Relaxed structures: Ni3Sn

In Ni3Sn, one Ni atom in 18 was replaced by Rh or Ta. All runs used one cell of 24 atoms, in which the atoms and the lattice relaxed.

Rh substituting for Ni in Ni3Sn (P63/mmc), 1 in 18, relaxed in r2SCAN (VASP):
24
Lattice="5.2766 0 4.2241 -2.6381 4.5732 4.2239 -2.6381 -4.5732 4.2239" pbc="T T T"
Ni 0.005 -1.462 3.164
Ni -1.258 0.725 3.172
Ni 1.237 0.698 3.161
Ni -2.638 -3.115 5.28
Sn -0.003 -3.071 5.251
Ni -1.264 -0.707 5.251
Ni 1.269 -0.715 5.253
Ni 4.021 -0.731 5.283
Sn -2.638 1.53 5.28
Ni 0.006 1.468 5.276
Sn 2.641 1.502 5.309
Ni -1.382 3.842 5.277
Ni 1.401 -3.875 7.399
Sn -2.664 -1.525 7.394
Rh 0 -1.494 7.392
Sn 2.664 -1.525 7.39
Ni -4.018 0.725 7.388
Ni -1.273 0.76 7.381
Ni 1.273 0.76 7.403
Sn 0 3.049 7.392
Ni 2.634 3.111 7.396
Ni -1.269 -0.715 9.531
Ni 1.264 -0.707 9.533
Ni -0.005 1.468 9.508

Rh substituting for Ni in Ni3Sn (P63/mmc), 1 in 18, relaxed in PBEsol (VASP):
24
Lattice="5.2566 0 4.206 -2.6284 4.5555 4.2062 -2.6284 -4.5555 4.2062" pbc="T T T"
Ni 1.236 0.699 3.148
Ni 0.005 -1.456 3.15
Ni -1.253 0.723 3.159
Sn -0.003 -3.059 5.229
Ni -1.26 -0.706 5.231
Ni 1.265 -0.713 5.232
Ni -2.628 -3.103 5.258
Ni 4.005 -0.729 5.26
Sn -2.628 1.524 5.258
Ni 0.005 1.463 5.253
Sn 2.631 1.497 5.287
Ni -1.377 3.827 5.256
Ni 1.392 -3.857 7.367
Sn -2.654 -1.519 7.362
Rh 0 -1.486 7.361
Sn 2.654 -1.519 7.359
Ni -4.004 0.723 7.357
Ni -1.268 0.756 7.35
Ni 1.268 0.756 7.371
Sn 0 3.038 7.361
Ni 2.623 3.099 7.365
Ni -1.265 -0.713 9.49
Ni 1.26 -0.706 9.491
Ni -0.006 1.463 9.468

Ta substituting for Ni in Ni3Sn (P63/mmc), 1 in 18, relaxed in r2SCAN (VASP):
24
Lattice="5.3464 0 4.2527 -2.6761 4.5666 4.2562 -2.6761 -4.5666 4.2562" pbc="T T T"
Ni 0.045 -1.409 3.188
Ni -1.236 0.705 3.234
Ni 1.337 0.823 3.192
Sn -0.022 -3.129 5.205
Ni -2.677 -3.091 5.32
Ni -1.307 -0.779 5.349
Ni 1.281 -0.786 5.321
Ni 4.097 -0.728 5.282
Sn -2.677 1.528 5.32
Ni 0.023 1.407 5.351
Sn 2.691 1.438 5.432
Ni -1.427 3.838 5.354
Ni 1.332 -3.744 7.445
Sn 2.826 -1.546 7.399
Ta -0.003 -1.282 7.446
Ni -4.117 0.705 7.405
Ni -1.363 0.772 7.4
Sn -0.003 3.052 7.446
Ni 2.624 3.157 7.449
Sn -2.833 -1.546 7.493
Ni 1.356 0.772 7.493
Ni 1.3 -0.779 9.544
Ni -0.03 1.407 9.542
Ni -1.288 -0.786 9.572

Ta substituting for Ni in Ni3Sn (P63/mmc), 1 in 18, relaxed in PBEsol (VASP):
24
Lattice="5.3213 0 4.2335 -2.6636 4.5527 4.2371 -2.6636 -4.5527 4.2371" pbc="T T T"
Ni 0.044 -1.41 3.172
Ni -1.23 0.702 3.219
Ni 1.33 0.815 3.177
Sn -0.021 -3.118 5.18
Ni -2.664 -3.077 5.296
Ni -1.298 -0.772 5.323
Ni 1.274 -0.78 5.297
Ni 4.076 -0.725 5.26
Ni 0.023 1.41 5.322
Sn -2.664 1.524 5.296
Ni -1.42 3.828 5.329
Sn 2.678 1.435 5.408
Ni 1.327 -3.738 7.412
Sn 2.809 -1.539 7.369
Ta -0.003 -1.294 7.413
Ni -4.098 0.702 7.373
Ni -1.348 0.767 7.366
Sn -0.003 3.043 7.413
Ni 2.613 3.143 7.416
Sn -2.816 -1.539 7.457
Ni 1.341 0.767 7.459
Ni -1.281 -0.78 9.529
Ni 1.291 -0.772 9.503
Ni -0.03 1.41 9.503
